Computed properties of TiTaRu4Al2 (P4/mmm)

The starting structure is that of TaRu2Al (Fm-3m), with 1/2 of the Ta replaced by Ti in one ordered arrangement.

Our DFT code relaxed the cell in r2SCAN, with our DFT code's soft PAW datasets, plane waves to 500 eV, Gaussian smearing of 0.1 eV. A copy was also relaxed with the hybrid HSE06 (our DFT code) and PBEsol (our DFT code).

Computing times, on virtual CPUs of a shared AMD EPYC server
Method | k-points | One run
r2SCAN (our DFT code) | 9×9×6 | 58 s on 1 CPU
PBEsol (our DFT code) | 9×9×6 | 30 s on 1 CPU
LAK (VASP) | 9×9×6 | not given
HSE06 (our DFT code) | 7×7×5 | 41 s on 4 CPUs
One run is the wall time to compute the 8-atom cell from scratch, at fixed geometry with those k-points, plus any analysis of its bands, orbitals and charges, which differs between methods.

The resistivity is only the part that phonons cause in a perfect, ordered crystal, by the Boltzmann equation with harmonic phonons and no thermal expansion. In tests, half of 74 compounds measured 1.1 to 2 times r2SCAN's value, or 1.2 to 2.1 times PBEsol's, in part from their defects. A quarter measured more, carbides often several times as much, and a few about a third less than was computed. Spin-orbit coupling is left out, and can matter with Ta: in tests with Ta, W, Re, Ir and Pt, leaving it out put the resistivity 4 to 36% low. The mean over directions is the inverse of the mean conductivity, and is near a polycrystal's value. HSE06 tends to make a metal's bands too wide and its moments too large, so a GGA is often nearer to measurement.

The crystal is tetragonal (P4/mmm). Its primitive cell in POSCAR format:
TiTaRu4Al2
1.0
4.3141 0 0
0 4.3141 0
0 0 6.1004
Al Ti Ru Ta
2 1 4 1
Direct
0 0 0.5
0.5 0.5 0
0.5 0.5 0.5
0 0.5 0.2521
0 0.5 0.7479
0.5 0 0.7479
0.5 0 0.2521
0 0 0

Method | Formation energy (eV/atom) | Volume per atom (Å³) | Resistivity from phonons at 300 K (mean over directions), in μΩ cm | Bulk modulus (GPa)
r2SCAN | −0.843 | 14.19 | 21.6 | n/a
HSE06 | −1.006 | 14.04 | n/a | n/a
PBEsol | −0.736 | 14.02 | 19.3 | 243

It has no band gap in r2SCAN, and the states at the Fermi level are mainly Ru d. It has none in HSE06 either.

At 0 K, r2SCAN finds no imaginary vibration in a supercell of 144 atoms.